Relaxed structures: MoGeSi

One point defect at a time was put into MoGeSi: Ge-on-Si antisite; Mo-on-Si antisite; C interstitial. The perfect cell has 27 atoms. Its lattice was held, and the atoms relaxed.

A neutral Ge-on-Si antisite in MoGeSi (I4mm), 27-atom cell, relaxed in PBE (VASP):
{"group": "I4mm", "cell": {"a": 9.833, "c": 8.088}, "sites": [["Ge", "2a", 0, 0, 0.0006], ["Ge", "2a", 0, 0, 0.3312], ["Ge", "8c", 0.1685, 0.1685, 0.5029], ["Ge", "8d", 0, 0.3336, 0.0014], ["Mo", "2a", 0, 0, 0.6732], ["Mo", "8c", 0.1678, 0.1678, 0.1693], ["Mo", "8d", 0, 0.3334, 0.6703], ["Si", "8c", 0.1664, 0.1664, 0.8278], ["Si", "8d", 0, 0.3332, 0.3271]]}

A neutral Mo-on-Si antisite in MoGeSi (I4mm), 27-atom cell, relaxed in PBE (VASP):
{"group": "I4mm", "cell": {"a": 9.833, "c": 8.088}, "sites": [["Ge", "2a", 0, 0, 0.001], ["Ge", "8c", 0.167, 0.167, 0.502], ["Ge", "8d", 0, 0.3344, 0.0003], ["Mo", "2a", 0, 0, 0.3294], ["Mo", "2a", 0, 0, 0.6685], ["Mo", "8c", 0.1677, 0.1677, 0.1689], ["Mo", "8d", 0, 0.3342, 0.6712], ["Si", "8c", 0.1667, 0.1667, 0.8279], ["Si", "8d", 0, 0.3328, 0.3301]]}

A neutral C interstitial in MoGeSi (I4mm), 27-atom cell, relaxed in PBE (VASP):
{"group": "Imm2", "cell": {"a": 9.833, "b": 9.833, "c": 8.088}, "sites": [["C", "2b", 0, 0.5, 0.3012], ["Ge", "2a", 0, 0, 0.0046], ["Ge", "4c", 0.1732, 0.5, 0.5128], ["Ge", "4d", 0, 0.3293, 0.0013], ["Ge", "8e", 0.1681, 0.1672, 0.5057], ["Mo", "2a", 0, 0, 0.6744], ["Mo", "4c", 0.1733, 0.5, 0.16], ["Mo", "4d", 0, 0.3331, 0.6734], ["Mo", "8e", 0.1638, 0.1692, 0.1762], ["Si", "2a", 0, 0, 0.3323], ["Si", "4c", 0.1659, 0.5, 0.8329], ["Si", "4d", 0, 0.3161, 0.3449], ["Si", "8e", 0.1672, 0.1667, 0.831]]}
